Relaxed structures: V4MoCr3

One point defect at a time was put into V4MoCr3: V vacancy (next to 4 Cr and 4 Mo); Cr vacancy (14-fold site); Cr-on-Mo antisite. The perfect cell has 32 atoms. Its lattice was held, and the atoms relaxed.

A neutral V vacancy (next to 4 Cr and 4 Mo) in V4MoCr3 (Pmmm), 32-atom cell, relaxed in r2SCAN:
{"group": "Fmmm", "cell": {"a": 8.364, "b": 11.781, "c": 16.514}, "sites": [["Cr", "16k", 0.25, 0.1254, 0.25], ["Cr", "16m", 0, 0.1227, 0.1272], ["Cr", "16m", 0, 0.1258, 0.3737], ["Mo", "16o", 0.237, 0.1222, 0], ["V", "4b", 0, 0, 0.5], ["V", "8c", 0, 0.25, 0.25], ["V", "8h", 0, 0.2472, 0.5], ["V", "8i", 0, 0, 0.2501], ["V", "16j", 0.25, 0.25, 0.1288], ["V", "16n", 0.2481, 0, 0.3688]]}

A neutral V vacancy (next to 4 Cr and 4 Mo) in V4MoCr3 (Pmmm), 32-atom cell, relaxed in PBEsol:
{"group": "Fmmm", "cell": {"a": 8.291, "b": 11.701, "c": 16.451}, "sites": [["Cr", "16k", 0.25, 0.1253, 0.25], ["Cr", "16m", 0, 0.1237, 0.1277], ["Cr", "16m", 0, 0.1255, 0.3737], ["Mo", "16o", 0.2374, 0.1221, 0], ["V", "4b", 0, 0, 0.5], ["V", "8c", 0, 0.25, 0.25], ["V", "8h", 0, 0.2471, 0.5], ["V", "8i", 0, 0, 0.25], ["V", "16j", 0.25, 0.25, 0.1286], ["V", "16n", 0.2487, 0, 0.3691]]}

A neutral Cr vacancy (14-fold site) in V4MoCr3 (Pmmm), 32-atom cell, relaxed in r2SCAN:
{"group": "Fmm2", "cell": {"a": 8.364, "b": 11.781, "c": 16.514}, "sites": [["Cr", "4a", 0, 0, 0.4961], ["Cr", "4a", 0, 0, 0.7543], ["Cr", "4a", 0, 0, 0.9967], ["Cr", "8b", 0.25, 0.25, 0.3737], ["Cr", "8c", 0, 0.2467, 0.7529], ["Cr", "8c", 0, 0.2496, 0.4964], ["Cr", "8d", 0.2484, 0, 0.876], ["Mo", "8b", 0.25, 0.25, 0.1258], ["Mo", "8d", 0.2495, 0, 0.125], ["V", "8c", 0, 0.1223, 0.3726], ["V", "8c", 0, 0.1245, 0.6262], ["V", "8c", 0, 0.1256, 0.874], ["V", "8c", 0, 0.1256, 0.1243], ["V", "16e", 0.245, 0.1245, 0.2566], ["V", "16e", 0.2495, 0.1251, 0.4948]]}

A neutral Cr vacancy (14-fold site) in V4MoCr3 (Pmmm), 32-atom cell, relaxed in PBEsol:
{"group": "Fmm2", "cell": {"a": 8.291, "b": 11.701, "c": 16.451}, "sites": [["Cr", "4a", 0, 0, 0.496], ["Cr", "4a", 0, 0, 0.7541], ["Cr", "4a", 0, 0, 0.9968], ["Cr", "8b", 0.25, 0.25, 0.3738], ["Cr", "8c", 0, 0.2466, 0.753], ["Cr", "8c", 0, 0.2496, 0.4965], ["Cr", "8d", 0.2483, 0, 0.876], ["Mo", "8b", 0.25, 0.25, 0.1258], ["Mo", "8d", 0.2496, 0, 0.125], ["V", "8c", 0, 0.1225, 0.3725], ["V", "8c", 0, 0.1247, 0.6261], ["V", "8c", 0, 0.1253, 0.1248], ["V", "8c", 0, 0.1256, 0.8741], ["V", "16e", 0.2452, 0.1244, 0.2562], ["V", "16e", 0.2496, 0.1252, 0.495]]}

A neutral Cr-on-Mo antisite in V4MoCr3 (Pmmm), 32-atom cell, relaxed in r2SCAN:
{"group": "Fmmm", "cell": {"a": 8.364, "b": 11.781, "c": 16.514}, "sites": [["Cr", "4a", 0, 0, 0], ["Cr", "8c", 0, 0.25, 0.25], ["Cr", "8i", 0, 0, 0.2499], ["Cr", "16j", 0.25, 0.25, 0.128], ["Cr", "16n", 0.2482, 0, 0.1273], ["Mo", "4b", 0, 0, 0.5], ["Mo", "8h", 0, 0.2484, 0], ["V", "16k", 0.25, 0.125, 0.25], ["V", "16m", 0, 0.1231, 0.1284], ["V", "16m", 0, 0.1254, 0.3701], ["V", "16o", 0.2468, 0.1235, 0]]}

A neutral Cr-on-Mo antisite in V4MoCr3 (Pmmm), 32-atom cell, relaxed in PBEsol:
{"group": "Fmmm", "cell": {"a": 8.291, "b": 11.701, "c": 16.451}, "sites": [["Cr", "4a", 0, 0, 0], ["Cr", "8c", 0, 0.25, 0.25], ["Cr", "8i", 0, 0, 0.2499], ["Cr", "16j", 0.25, 0.25, 0.1279], ["Cr", "16n", 0.2482, 0, 0.1272], ["Mo", "4b", 0, 0, 0.5], ["Mo", "8h", 0, 0.2484, 0], ["V", "16k", 0.25, 0.125, 0.25], ["V", "16m", 0, 0.1232, 0.1281], ["V", "16m", 0, 0.1254, 0.3704], ["V", "16o", 0.247, 0.1235, 0]]}
